Relaxed structures: Ta3ReS8

In Ta3ReS8, every Ta atom was replaced by Nb or Mo. Each began in the structure of Ta3ReS8, and the atoms and the lattice relaxed within its symmetry.

Nb3ReS8 (P-6m2), unstable to distortion according to a learned potential, relaxed in rev-vdW-DF2 (VASP):
{"group": "P-6m2", "cell": {"a": 3.303, "c": 23.961}, "sites": [["Nb", "1e", "2/3", "1/3", 0], ["Nb", "2h", "1/3", "2/3", 0.2539], ["Re", "1f", "2/3", "1/3", 0.5], ["S", "2h", "1/3", "2/3", 0.0656], ["S", "2h", "1/3", "2/3", 0.4386], ["S", "2i", "2/3", "1/3", 0.1887], ["S", "2i", "2/3", "1/3", 0.32]]}

Mo3ReS8 (P-6m2), unstable to distortion according to a learned potential, relaxed in r2SCAN+D3(BJ) (VASP):
{"group": "P-6m2", "cell": {"a": 3.179, "c": 24.436}, "sites": [["Mo", "1e", "2/3", "1/3", 0], ["Mo", "2h", "1/3", "2/3", 0.2518], ["Re", "1f", "2/3", "1/3", 0.5], ["S", "2h", "1/3", "2/3", 0.0635], ["S", "2h", "1/3", "2/3", 0.4378], ["S", "2i", "2/3", "1/3", 0.1883], ["S", "2i", "2/3", "1/3", 0.3153]]}

Mo3ReS8 (P-6m2), unstable to distortion according to a learned potential, relaxed in rev-vdW-DF2 (VASP):
{"group": "P-6m2", "cell": {"a": 3.167, "c": 24.485}, "sites": [["Mo", "1e", "2/3", "1/3", 0], ["Mo", "2h", "1/3", "2/3", 0.2515], ["Re", "1f", "2/3", "1/3", 0.5], ["S", "2h", "1/3", "2/3", 0.0641], ["S", "2h", "1/3", "2/3", 0.4362], ["S", "2i", "2/3", "1/3", 0.1874], ["S", "2i", "2/3", "1/3", 0.3157]]}
